Trigonal NbZr3SnO10 from first principles

NbZr3SnO10 was built from HfZr3TiO10 (R3m; itself made from ZrO2 by substitution) by replacing Ti by Sn, then replacing Hf by Nb.

Method
Structure relaxed by r2SCAN in the program VASP. Relaxed separately: PBEsol (VASP) and the machine-learned potential MACE-MPA-0.

Computing times, on virtual CPUs of a shared Intel Xeon server
Method | k-points | One run
r2SCAN (VASP) | 9×9×9 | 4.9 min on 8 CPUs
PBEsol (VASP) | 9×9×9 | 2.7 min on 6 CPUs
SCAN+rVV10 (VASP) | 9×9×9 | 4.3 min on 8 CPUs
MACE-MPA-0 | n/a | under 1 s on 1 CPU
One run is the wall time to compute the 15-atom cell from scratch, at fixed geometry with those k-points, plus any analysis of its bands, orbitals and charges, which differs between methods.

A machine-learned potential finds that this structure, once disturbed, distorts and gains at least 64 meV per atom. The density of states is a broadened average over interpolated bands, and can be 20% or more from the value at the Fermi level itself.

Structure
The crystal is trigonal (R3m). Its primitive cell in extended XYZ format, in Å:
15
Lattice="1.7877 3.0965 0 -1.7877 3.0965 0 0 -2.0643 14.8184" pbc="T T T"
O 0 2.064 0.583
O 0 0 2.037
O 0 4.129 3.688
O 0 2.064 5.215
O 0 0 6.721
O 0 4.129 8.183
O 0 2.064 9.679
O 0 0 11.156
O 0 4.129 12.658
O 0 2.064 14.101
Sn 0 2.064 2.946
Zr 0 4.129 5.957
Zr 0 0 8.916
Zr 0 2.064 11.886
Nb 0 0 0.002

Properties
Property | Method and value
Formation energy (eV/atom) | r2SCAN gives −3.093, PBEsol gives −2.927, MACE-MPA-0 gives −2.895
Volume per atom (Å³) | r2SCAN gives 10.94, PBEsol gives 10.91, MACE-MPA-0 gives 11.57
Bulk modulus (GPa) | MACE-MPA-0 gives 170
Density of states within 0.4 eV of E_F (states/eV per atom) | r2SCAN gives 0.24, PBEsol gives 0.19

It has no band gap in r2SCAN.

Stability
At 0 K, MACE-MPA-0 finds it unstable, with imaginary vibration in a supercell of 60 atoms (down to 229i cm⁻¹).